Computed properties of FrRbKNaOBr2 (Imm2)

This crystal was built from CsRbK2OI2 (I4mm) by replacing Cs by Fr, then replacing I by Br, then replacing 50% of the K by Na in an ordered pattern.

We optimised the atoms and lattice with plane-wave r2SCAN in our DFT code, keeping the symmetry. We then ran the hybrid HSE06 (our DFT code) on the result. For comparison we relaxed it with PBEsol (VASP).

Computing times, on virtual CPUs of a shared AMD EPYC server
Method | k-points | One run
r2SCAN (our DFT code) | 5×5×5 | 73 s on 1 CPU
PBEsol (VASP) | 5×5×5 | not given
r2SCAN (our DFT code, second run) | 5×5×5 | 40 s on 1 CPU
rMS-RPBEl (VASP) | 5×5×5 | not given
DD-PBE0 (VASP) | 3×3×3 | not given
HSE06 (our DFT code) | 3×3×3 | 66 s on 1 CPU
One run is the wall time to compute the 7-atom cell from scratch, at fixed geometry with those k-points, plus any analysis of its bands, orbitals and charges, which differs between methods. One run of DD-PBE0 (VASP) leaves out the run for its permittivity.

The formation energy's elemental references include the Br2 molecule.

data_FrRbKNaOBr2
_symmetry_space_group_name_H-M 'Imm2'
_symmetry_Int_Tables_number 44
_cell_length_a 4.636
_cell_length_b 5.459
_cell_length_c 18.118
_cell_angle_alpha 90
_cell_angle_beta 90
_cell_angle_gamma 90
loop_
_atom_site_label
_atom_site_fract_x
_atom_site_fract_y
_atom_site_fract_z
O1 0 0 0.8465
Na1 0 0.5 0.3462
K1 0.5 0 0.3493
Rb1 0 0 0.6973
Br1 0 0 0.4843
Br2 0 0 0.2172
Fr1 0 0 0.0071

Property | r2SCAN | HSE06 | PBEsol
Band gap (eV) | 1.72 | 2.49 | 1.31
Formation energy (eV/atom) | −1.680 | n/a | −1.525
Volume per atom (Å³) | 32.75 | n/a | 31.87
Bulk modulus (GPa) | n/a | n/a | 16

In r2SCAN the gap is nearly direct; the valence edge is mainly O p; the conduction edge is mainly Fr s and Rb s. The hybrid DD-PBE0 in the program VASP disagrees on the band gap, giving 4.05 eV. rMS-RPBEl in the program VASP disagrees on the volume per atom, giving 36.86 Å³.

At 0 K, r2SCAN finds a vibration that is very soft or unstable, though PBEsol finds no imaginary vibration at the zone centre. Its r2SCAN energy of mixing from FrRbK2OBr2 and FrRbNa2OBr2 in the I4mm structure is −4 meV/atom.